Relaxed structures: RuPt2NiAl4

In RuPt2NiAl4, every Ru atom was replaced by Co, Cu, Rh or Ir. Each began in the structure of RuPt2NiAl4, and the atoms and the lattice relaxed within its symmetry.

CoPt2NiAl4 (Cmmm), relaxed in PBEsol (Quantum ESPRESSO):
{"group": "Cmmm", "cell": {"a": 6.143, "b": 11.879, "c": 2.824}, "sites": [["Al", "8p", 0.2467, 0.3859, 0], ["Co", "2c", 0, 0.5, 0.5], ["Ni", "2d", 0, 0, 0.5], ["Pt", "4j", 0, 0.2488, 0.5]]}

CuPt2NiAl4 (Cmmm), relaxed in PBEsol (Quantum ESPRESSO):
{"group": "Cmmm", "cell": {"a": 6.044, "b": 11.711, "c": 3.008}, "sites": [["Al", "8p", 0.2406, 0.1185, 0], ["Cu", "2c", 0, 0.5, 0.5], ["Ni", "2d", 0, 0, 0.5], ["Pt", "4j", 0, 0.2554, 0.5]]}

RhPt2NiAl4 (Cmmm), relaxed in PBEsol (Quantum ESPRESSO):
{"group": "Cmmm", "cell": {"a": 6.114, "b": 12.084, "c": 2.896}, "sites": [["Al", "8p", 0.2388, 0.1176, 0], ["Ni", "2d", 0, 0, 0.5], ["Pt", "4j", 0, 0.2558, 0.5], ["Rh", "2c", 0, 0.5, 0.5]]}

IrPt2NiAl4 (Cmmm), relaxed in PBEsol (Quantum ESPRESSO):
{"group": "Cmmm", "cell": {"a": 6.085, "b": 12.119, "c": 2.913}, "sites": [["Al", "8p", 0.2373, 0.1182, 0], ["Ir", "2c", 0, 0.5, 0.5], ["Ni", "2d", 0, 0, 0.5], ["Pt", "4j", 0, 0.2559, 0.5]]}
